Relaxed structures: Zr3B4

One point defect at a time was put into Zr3B4: Zr vacancy (12-fold site); H interstitial; C interstitial. The perfect cell has 35 atoms. Its lattice was held, and the atoms relaxed.

A neutral Zr vacancy (12-fold site) in Zr3B4 (Immm), 35-atom cell, relaxed in r2SCAN:
{"group": "C2/m", "cell": {"a": 10.271, "b": 14.887, "c": 7.341, "beta": 130.82}, "sites": [["B", "4g", 0, 0.4379, 0], ["B", "4h", 0, 0.1239, 0.5], ["B", "8j", 0.0993, 0.3753, 0.8984], ["B", "8j", 0.1035, 0.0613, 0.4061], ["B", "8j", 0.1967, 0.4381, 0.794], ["B", "8j", 0.2026, 0.1244, 0.3041], ["Zr", "4h", 0, 0.3168, 0.5], ["Zr", "4i", 0.0978, 0.5, 0.396], ["Zr", "4i", 0.1991, 0, 0.8027], ["Zr", "8j", 0.0985, 0.1788, 0.9041], ["Zr", "8j", 0.2013, 0.318, 0.2997]]}

A neutral Zr vacancy (12-fold site) in Zr3B4 (Immm), 35-atom cell, relaxed in PBEsol:
{"group": "C2/m", "cell": {"a": 10.195, "b": 14.784, "c": 7.284, "beta": 131.02}, "sites": [["B", "4g", 0, 0.4377, 0], ["B", "4h", 0, 0.1242, 0.5], ["B", "8j", 0.0995, 0.375, 0.8987], ["B", "8j", 0.1034, 0.0615, 0.4059], ["B", "8j", 0.197, 0.438, 0.7943], ["B", "8j", 0.2024, 0.1243, 0.3038], ["Zr", "4h", 0, 0.3164, 0.5], ["Zr", "4i", 0.0973, 0.5, 0.3958], ["Zr", "4i", 0.1991, 0, 0.8027], ["Zr", "8j", 0.0984, 0.1793, 0.9038], ["Zr", "8j", 0.2012, 0.318, 0.2999]]}

A neutral H interstitial in Zr3B4 (Immm), 35-atom cell, relaxed in r2SCAN:
36
Lattice="6.4244 -3.5528 0 3.2122 7.1056 0 -4.8183 -1.7764 7.4433" pbc="T T T"
Zr 3.214 -0.004 0
Zr 6.423 3.557 0
B 4.817 -1.783 0.923
B 1.602 1.777 0.922
B 4.818 1.776 0.915
B 8.034 1.776 0.922
B 4.82 5.336 0.923
B 3.192 1.776 1.831
B 6.445 1.777 1.831
B 3.212 -1.776 1.866
B 0 1.776 1.867
B 3.213 5.33 1.867
Zr 4.817 -3.554 2.718
Zr 1.608 0.001 2.718
Zr 4.819 -0.006 2.704
Zr 1.606 3.553 2.721
Zr 4.817 3.559 2.704
H 4.818 1.776 3.64
Zr 0.003 -1.78 4.723
Zr 3.212 -1.776 4.719
Zr -0.003 1.78 4.723
Zr 3.2 1.777 4.739
Zr 0.012 5.329 4.739
B 1.606 -3.533 5.602
B -1.605 -0.002 5.576
B 1.605 0.002 5.576
B 4.818 -0.02 5.602
B 1.606 3.553 5.58
B 0 -3.552 6.52
B -3.213 0.002 6.517
B 0 0 6.513
B 3.213 -0.002 6.517
B 0 3.552 6.52
Zr 1.607 -1.776 7.442
Zr -1.607 1.776 7.442
Zr 4.818 1.776 7.441

A neutral H interstitial in Zr3B4 (Immm), 35-atom cell, relaxed in PBEsol:
36
Lattice="6.3808 -3.5125 0 3.1904 7.025 0 -4.7856 -1.7563 7.3921" pbc="T T T"
Zr 3.192 -0.003 0
Zr 6.379 3.515 0
B 4.785 -1.764 0.919
B 1.591 1.756 0.92
B 4.786 1.756 0.914
B 7.98 1.756 0.92
B 4.787 5.276 0.919
B 3.173 1.756 1.829
B 6.398 1.757 1.829
B 3.19 -1.756 1.857
B 0 1.755 1.857
B 3.19 5.27 1.857
Zr 4.785 -3.513 2.7
Zr 1.596 0 2.7
Zr 4.786 -0.008 2.685
Zr 1.595 3.513 2.703
Zr 4.785 3.52 2.685
H 4.786 1.756 3.609
Zr 0.002 -1.759 4.689
Zr 3.19 -1.756 4.687
Zr -0.002 1.759 4.689
Zr 3.176 1.756 4.707
Zr 0.014 5.269 4.707
B -1.593 -0.001 5.536
B 1.593 0.001 5.536
B 1.595 3.512 5.538
B 1.595 -3.494 5.553
B 4.786 -0.018 5.553
B 0 -3.512 6.471
B -3.19 0.003 6.469
B 0 0 6.466
B 3.19 -0.003 6.469
B 0 3.512 6.471
Zr 1.597 -1.756 7.391
Zr -1.597 1.756 7.391
Zr 4.786 1.756 7.389

A neutral C interstitial in Zr3B4 (Immm), 35-atom cell, relaxed in r2SCAN:
36
Lattice="6.4244 -3.5528 0 3.2122 7.1056 0 -4.8183 -1.7764 7.4433" pbc="T T T"
Zr 6.41 -3.542 0.014
Zr 3.226 -0.011 0.014
B 4.79 1.784 0.792
B 8.059 1.769 0.792
B 4.818 -1.776 0.921
B 1.611 1.785 0.929
B 4.813 5.32 0.929
B 6.424 1.776 1.521
B 3.215 1.788 1.83
B 3.21 5.318 1.83
B 3.212 -1.789 1.869
B 0 1.789 1.869
Zr 4.784 -3.602 2.668
Zr 1.606 0 2.696
Zr 4.853 0.049 2.668
Zr 4.855 3.5 2.671
Zr 1.57 3.606 2.671
C 6.424 1.776 2.987
Zr 0 -1.787 4.704
Zr 3.214 -1.774 4.695
Zr -0.002 1.774 4.695
Zr 3.212 1.787 4.704
Zr 0 5.329 4.967
B 1.606 0 5.506
B 1.595 -3.547 5.582
B -1.601 0.011 5.565
B 4.813 -0.011 5.565
B 1.617 3.547 5.582
B -0.014 -0.002 6.446
B 3.226 0.002 6.446
B 0 -3.553 6.505
B -3.208 0.055 6.542
B -0.004 3.498 6.542
Zr 1.602 -1.799 7.364
Zr -1.606 1.776 7.409
Zr 1.61 1.799 7.364

A neutral C interstitial in Zr3B4 (Immm), 35-atom cell, relaxed in PBEsol:
36
Lattice="6.3808 -3.5125 0 3.1904 7.025 0 -4.7856 -1.7563 7.3921" pbc="T T T"
Zr 6.368 -3.503 0.014
Zr 3.204 -0.01 0.014
B 8.009 1.748 0.792
B 4.752 1.764 0.792
B 4.786 -1.756 0.917
B 1.598 1.765 0.925
B 4.783 5.26 0.925
B 6.381 1.756 1.505
B 3.192 1.768 1.824
B 3.188 5.257 1.824
B 3.19 -1.768 1.858
B 0.001 1.768 1.858
Zr 4.749 -3.565 2.651
Zr 1.595 0 2.68
Zr 4.822 0.052 2.651
Zr 4.825 3.458 2.655
Zr 1.556 3.567 2.655
C 6.381 1.756 2.97
Zr -0.007 -1.766 4.668
Zr 3.193 -1.759 4.66
Zr -0.003 1.759 4.66
Zr 3.198 1.766 4.668
Zr 0 5.269 4.939
B 1.583 -3.503 5.538
B -1.59 0.015 5.523
B 1.595 0 5.463
B 4.781 -0.015 5.523
B 1.607 3.503 5.538
B -0.011 -0.001 6.397
B 3.202 0.001 6.397
B 0 -3.513 6.457
B -3.187 0.058 6.496
B -0.004 3.455 6.496
Zr 1.591 -1.776 7.311
Zr 1.6 1.776 7.311
Zr -1.595 1.756 7.36
